Crystal record: Gd4Rh4Si3 (C2/c)

The starting structure is that of Ce4Rh4Si3 (C2/c), with Ce replaced by Gd.

VASP relaxed the atoms and the lattice in PBE+U, with PBE PAW potentials (Si, Rh_pv, Gd), a 520 eV cutoff, Gaussian smearing of 0.1 eV, U = 6 eV on Gd f and 5×4×5 k-points along the computed cell's own vectors. The spins are collinear and spin–orbit coupling is left out, so no moment has an orbital part. An atom's moment is the part within a sphere round it, so the atoms' moments needn't add up to the cell's. In a test, a search of spin orders like the one below ended with antiparallel spins for three in four known antiferromagnets, and with parallel ones for seven in eight ferromagnets.

Computing times, on virtual CPUs of a shared server
Method | k-points | Work | Runs | Total CPU time
PBE+U (VASP) | 5×4×5 | 1 cell of 22 atoms, relaxed | 4 | 97 h
A total includes any relaxation, mostly from another method's geometry, and further runs for band edges, spin states, other properties or references, whose cells and meshes can differ.

The PBE+U formation energy is against the pure elements, each relaxed by the same method, and has no fitted corrections. In a test on known compounds, such values lay typically 0.05 eV per atom from measured enthalpies, and over 0.18 in one case of ten. It doesn't show whether the crystal is stable against other compounds.

Property | Method and value
Net spin moment of the 22-atom cell | PBE+U gives 57.49 μB
Formation energy | PBE+U gives −0.959 eV/atom
Volume | PBE+U gives 19.40 Å³ per atom

In PBE+U the state given has parallel spins, and no gap or one of under 0.1 eV. Its spins started with sizes of 7 μB on Gd. The crystal was first relaxed from a start with parallel spins, and two other patterns of signs were then tried at that geometry. The first state is the one given. The nearest other had antiparallel spins that don't cancel, with a net moment of 43.21 μB for this cell, and lay within 1 meV per atom of Gd of it, above or below. So small a difference leaves the true order open. The relaxation kept the symmetry of the atoms and their starting spins. Any distortions of under 0.02 Å were then averaged out.

The crystal is monoclinic (C2/c). Its 22-atom cell in extended XYZ format, in Å:
22
Lattice="0 5.5794 0 -2.6421 0 7.312 10.4077 -2.7897 0.1538" pbc="T T T"
Si 3.451 0.696 0.483
Si 5.636 3.486 3.327
Si 4.314 2.094 6.983
Si 2.13 -0.696 4.139
Si -1.982 3.47 5.484
Si -0.661 2.11 1.828
Rh -0.091 3.578 3.841
Rh 6.535 0.789 7.281
Rh 7.856 -0.789 3.625
Rh 1.23 2.001 0.185
Rh 3.781 -0.819 2.349
Rh 5.306 1.971 1.461
Rh 3.985 3.609 5.117
Rh 2.459 0.819 6.005
Gd 5.285 0.66 4.483
Gd 1.159 3.45 6.639
Gd 2.48 2.129 2.983
Gd 6.607 -0.66 0.827
Gd 0.972 4.8 1.259
Gd 8.115 2.01 2.55
Gd 6.794 -2.01 6.207
Gd -0.349 0.779 4.915

Spin moments in μB, in the same order of atoms:
PBE+U: −0.02 −0.02 −0.02 −0.02 −0.02 −0.02 −0.06 −0.06 −0.06 −0.06 −0.06 −0.06 −0.06 −0.06 6.91 6.91 6.91 6.91 6.94 6.94 6.94 6.94